Relaxed structures: InAlAs2

One point defect at a time was put into InAlAs2: Al vacancy (site 1 of 2); As vacancy (next to 1 Al and 3 In). The perfect cell has 32 atoms. Its lattice was held, and the atoms relaxed.

InAlAs2 (R3m), relaxed in PBEsol (VASP):
{"group": "R3m", "cell": {"a": 4.16, "c": 40.818}, "sites": [["Al", "3a", 0, 0, 0.2479], ["Al", "3a", 0, 0, 0.5023], ["As", "3a", 0, 0, 0.1874], ["As", "3a", 0, 0, 0.4424], ["As", "3a", 0, 0, 0.6878], ["As", "3a", 0, 0, 0.9328], ["In", "3a", 0, 0, 0.752], ["In", "3a", 0, 0, 0.9974]]}

A neutral Al vacancy (site 1 of 2) in InAlAs2 (R3m), 32-atom cell, relaxed in PBEsol (VASP):
{"group": "R3m", "cell": {"a": 8.32, "c": 40.818}, "sites": [["Al", "3a", 0, 0, 0.754], ["Al", "9b", 0.1674, 0.3349, 0.0882], ["Al", "9b", 0.1691, 0.3382, 0.8316], ["As", "3a", 0, 0, 0.0677], ["As", "3a", 0, 0, 0.3127], ["As", "3a", 0, 0, 0.538], ["As", "3a", 0, 0, 0.8145], ["As", "9b", 0.0035, 0.5017, 0.5586], ["As", "9b", 0.0049, 0.5025, 0.3105], ["As", "9b", 0.1667, 0.3334, 0.4019], ["As", "9b", 0.1702, 0.3405, 0.1491], ["In", "3a", 0, 0, 0.0015], ["In", "3a", 0, 0, 0.248], ["In", "9b", 0.028, 0.514, 0.245], ["In", "9b", 0.1674, 0.3348, 0.3371]]}

A neutral As vacancy (next to 1 Al and 3 In) in InAlAs2 (R3m), 32-atom cell, relaxed in PBEsol (VASP):
{"group": "R3m", "cell": {"a": 8.32, "c": 40.818}, "sites": [["Al", "3a", 0, 0, 0.4969], ["Al", "3a", 0, 0, 0.7525], ["Al", "9b", 0.0029, 0.5015, 0.4996], ["Al", "9b", 0.167, 0.3341, 0.086], ["As", "3a", 0, 0, 0.0669], ["As", "3a", 0, 0, 0.3115], ["As", "3a", 0, 0, 0.8129], ["As", "9b", 0.0001, 0.5, 0.0675], ["As", "9b", 0.0012, 0.5006, 0.8141], ["As", "9b", 0.0051, 0.5026, 0.3107], ["As", "9b", 0.0084, 0.5042, 0.5593], ["In", "3a", 0, 0, 0.2464], ["In", "3a", 0, 0, 0.9997], ["In", "9b", 0.0005, 0.5003, 0.0025], ["In", "9b", 0.0435, 0.5218, 0.2454]]}
